MnNi2Pd2Cu3 (P4mm)

MnNi2Pd2Cu3 was derived from MnPd4Cu3 (P4/mmm) by making a 1 + 1 superlattice of Pd and Ni (001) planes.

The geometry is from PBEsol (VASP, 500 eV cutoff) under symmetry constraints. Values from the machine-learned potential PET-OMat-S follow a separate relaxation.

Computing times, on virtual CPUs of a shared Intel Xeon server
Method | k-points | One run
PBEsol (VASP) | 9×9×6 | not given
mBEEF (VASP) | 9×9×6 | not given
r2SCAN (GPAW) | 9×9×6 | 18 min on 8 CPUs
PET-OMat-S | n/a | under 1 s on 1 CPU
PBEsol+DMFT (w2dynamics) | 12×12×6 | not given
One run is the wall time to compute the 8-atom cell from scratch, at fixed geometry with those k-points, plus any analysis of its bands, orbitals and charges, which differs between methods. DMFT's k-points and times are for primitive cells, which can have fewer atoms, and one run covers its bands and all the iterations of its loop.

The cell's proportions changed by 29% as it relaxed. The formation energy's elemental references include antiferromagnetic fcc Mn. The anisotropy is the energy with the spins across an axis, as a mean over such directions, less that with them along it. Here that axis is the crystal's main axis of symmetry. It is the spin-orbit part alone, with no dipolar or shape energy, for a perfectly ordered crystal at 0 K, from the magnetic force theorem on a finer k-mesh than the one listed (in the first method, 17×17×10). In tests on 17 metals, PBEsol gave the measured sign for 16, but came within a factor of two for only 10. Bulk MnNi2Pd2Cu3 (1 + 1 superlattice) was computed with parallel spins. At its relaxed geometry under PBEsol, one antiparallel start ends within 15 meV per magnetic atom, so the true order is left open.

The crystal is tetragonal (P4mm). Its primitive cell in extended XYZ format, in Å:
8
Lattice="3.7642 0 0 0 3.7642 0 0 0 6.8299" pbc="T T T"
Mn 0 0 0.142
Cu 0 0 3.287
Cu 1.882 1.882 0.121
Cu 1.882 1.882 3.292
Ni 0 1.882 1.707
Ni 1.882 0 1.707
Pd 0 1.882 5.116
Pd 1.882 0 5.116

At 0 K, PET-OMat-S finds no imaginary vibration in a supercell of 64 atoms.

Property | Method and value
Formation energy (eV/atom) | PBEsol gives −0.045, PET-OMat-S gives −0.082
Spin moment per atom (μB) | PBEsol gives 0.48
Volume per atom (Å³) | PBEsol gives 12.10, PET-OMat-S gives 12.64
Magnetocrystalline anisotropy (positive for an easy axis), in meV/atom | PBEsol gives 0.004

It has no band gap in PBEsol. Dynamical mean-field theory (PBEsol+DMFT in w2dynamics; U = 6 eV and J = 0.76 eV on Mn d; U = 8.5 eV and J = 0.93 eV on Ni d; U = 5.1 eV and J = 0.7 eV on Pd d) describes the paramagnet at 600 K. Such results depend on U and J. The paramagnet is a metal whose carriers scatter off the localised d electrons of Mn, so no mass enhancement is given. It has unscreened d moments of up to 3.7 μB.